Relaxed structures: Ag3In

Hydrostatic pressure was applied to Ag3In. The atoms and the lattice relaxed at each pressure.

Ag3In (Pm-3m), at 5 GPa, relaxed in PBEsol (VASP):
{"group": "Pm-3m", "cell": {"a": 4.08}, "sites": [["Ag", "3c", 0, 0.5, 0.5], ["In", "1a", 0, 0, 0]]}

Ag3In (Pm-3m), at 5 GPa, relaxed in PBE (Quantum ESPRESSO):
{"group": "Pm-3m", "cell": {"a": 4.161}, "sites": [["Ag", "3c", 0, 0.5, 0.5], ["In", "1a", 0, 0, 0]]}

Ag3In (Pm-3m), at 10 GPa, relaxed in PBEsol (VASP):
{"group": "Pm-3m", "cell": {"a": 4.033}, "sites": [["Ag", "3c", 0, 0.5, 0.5], ["In", "1a", 0, 0, 0]]}

Ag3In (Pm-3m), at 10 GPa, relaxed in PBE (Quantum ESPRESSO):
{"group": "Pm-3m", "cell": {"a": 4.104}, "sites": [["Ag", "3c", 0, 0.5, 0.5], ["In", "1a", 0, 0, 0]]}

Ag3In (Pm-3m), at 15 GPa, relaxed in PBEsol (VASP):
{"group": "Pm-3m", "cell": {"a": 3.994}, "sites": [["Ag", "3c", 0, 0.5, 0.5], ["In", "1a", 0, 0, 0]]}

Ag3In (Pm-3m), at 15 GPa, relaxed in PBE (Quantum ESPRESSO):
{"group": "Pm-3m", "cell": {"a": 4.057}, "sites": [["Ag", "3c", 0, 0.5, 0.5], ["In", "1a", 0, 0, 0]]}

Ag3In (Pm-3m), at 20 GPa, relaxed in PBEsol (VASP):
{"group": "Pm-3m", "cell": {"a": 3.961}, "sites": [["Ag", "3c", 0, 0.5, 0.5], ["In", "1a", 0, 0, 0]]}

Ag3In (Pm-3m), at 20 GPa, relaxed in PBE (Quantum ESPRESSO):
{"group": "Pm-3m", "cell": {"a": 4.018}, "sites": [["Ag", "3c", 0, 0.5, 0.5], ["In", "1a", 0, 0, 0]]}
